Relaxed structures: Al

The crystal structure of Al was changed from P63/mmc to fcc or hcp. The composition was held, and the atoms and the lattice relaxed within each structure's symmetry.

Al (P63/mmc), started as P63/mmc, relaxed in LDA (GPAW):
{"group": "P6_3/mmc", "cell": {"a": 2.816, "c": 9.259}, "sites": [["Al", "2a", 0, 0, 0], ["Al", "2c", "1/3", "2/3", 0.25]]}

Al (P63/mmc), started as P63/mmc, relaxed in PBE+D3(BJ)-ATM (our DFT code):
{"group": "P6_3/mmc", "cell": {"a": 2.818, "c": 9.262}, "sites": [["Al", "2a", 0, 0, 0], ["Al", "2c", "1/3", "2/3", 0.25]]}

Al (P63/mmc), started as P63/mmc, relaxed in PBE (SIESTA):
{"group": "P6_3/mmc", "cell": {"a": 2.839, "c": 9.379}, "sites": [["Al", "2a", 0, 0, 0], ["Al", "2c", "1/3", "2/3", 0.25]]}

Al (Fm-3m), relaxed in LDA (GPAW):
{"group": "Fm-3m", "cell": {"a": 3.986}, "sites": [["Al", "4a", 0, 0, 0]]}

Al (Fm-3m), relaxed in PBE (SIESTA):
{"group": "Fm-3m", "cell": {"a": 4.023}, "sites": [["Al", "4a", 0, 0, 0]]}
